Tetragonal AlCoB from first principles

AlCoB was built from MgCoB (P4/nmm) by replacing Mg by Al.

r2SCAN: meta-GGA DFT (our DFT code), gave the structure
PBEsol: plane-wave DFT (our DFT code), relaxed for itself

Computing times, on virtual CPUs of a shared AMD EPYC server
Method | k-points | One run
r2SCAN (our DFT code) | 11×11×7 | 26 s on 1 CPU
PBEsol (our DFT code) | 11×11×7 | 14 s on 1 CPU
MS-PBEl (VASP) | 11×11×7 | not given
SCAN (GPAW) | 11×11×7 | not given
HSE06 (our DFT code) | 9×9×6 | 55 s on 2 CPUs
RPA@r2SCAN (VASP) | n/a | not given
PBEsol+DMFT (w2dynamics) | 16×16×10 | not given
One run is the wall time to compute the 6-atom cell from scratch, at fixed geometry with those k-points, plus any analysis of its bands, orbitals and charges, which differs between methods. The RPA's time for a cell covers about twenty starts of its program, on the primitive cell and several k-meshes, which count as one run. DMFT's k-points and times are for primitive cells, which can have fewer atoms, and one run covers its bands and all the iterations of its loop.

The properties listed below are for a state with no moment on Co. The plasma energy is the unscreened one, from the bands' slopes on the Fermi surface, which was sampled on a fine grid of its own, and not on the k-mesh. It is not the plasmon's energy, which is shifted by transitions between bands. Among metals that have been measured, Drude fits to optical data mostly come within 10% of such values for simple and noble metals. They are up to about 40% lower for transition metals and their compounds, and lower still for strongly correlated ones. The mean over directions is a root mean square. The product ρλ of resistivity and mean free path follows from the Fermi surface alone, which was sampled on a fine grid of its own, and not on the k-mesh. It assumes one mean free path λ for all electrons, and gives neither ρ nor λ by itself. The smaller it is, the less resistivity a thin film's or wire's surfaces add. As a guide to real films it is rough: among metals that have been measured, fits to resistivity against thickness match it for some, and are larger for most, at times tenfold. The mean over directions is a harmonic one.

Formation energy (eV/atom): r2SCAN gives −0.213, PBEsol gives −0.316
Volume per atom (Å³): r2SCAN gives 10.13, PBEsol gives 10.10
Drude plasma energy (mean over directions), in eV: r2SCAN gives 5.36, PBEsol gives 5.24
Resistivity times mean free path, ρλ (mean over directions), in 10⁻¹⁶ Ω m²: r2SCAN gives 10.3, PBEsol gives 10.3

It has no band gap in r2SCAN. It has none in HSE06 either. Dynamical mean-field theory (PBEsol+DMFT in w2dynamics; U = 7.3 eV and J = 0.88 eV on Co d) describes the paramagnet at 600 K. Such results depend on U and J. The paramagnet is a Fermi liquid. It has a mass enhancement of 1.2 and no large unscreened d moment.

At 0 K, PBEsol finds an imaginary vibration in a supercell of 192 atoms, which may only come from too few k-points, though PBEsol in the program VASP finds no imaginary vibration at the zone centre. The RPA's numerical error is about 5 meV per atom in a crystal with a clear gap and 15 in one without, or at times three times that, so it doesn't resolve smaller differences. Its formation energies count from magnetic elements whose own energies can be 0.1 to 0.2 eV per atom off. In RPA@r2SCAN (VASP), at the r2SCAN geometry, this crystal's formation energy from the elements is −0.181 eV/atom.

The crystal is tetragonal (P4/nmm). Its primitive cell in extended XYZ format, in Å:
6
Lattice="3.4144 0 0 0 3.4144 0 0 0 5.2155" pbc="T T T"
B 1.707 0 4.02
B 0 1.707 1.195
Al 1.707 0 1.761
Al 0 1.707 3.455
Co 0 0 0
Co 1.707 1.707 0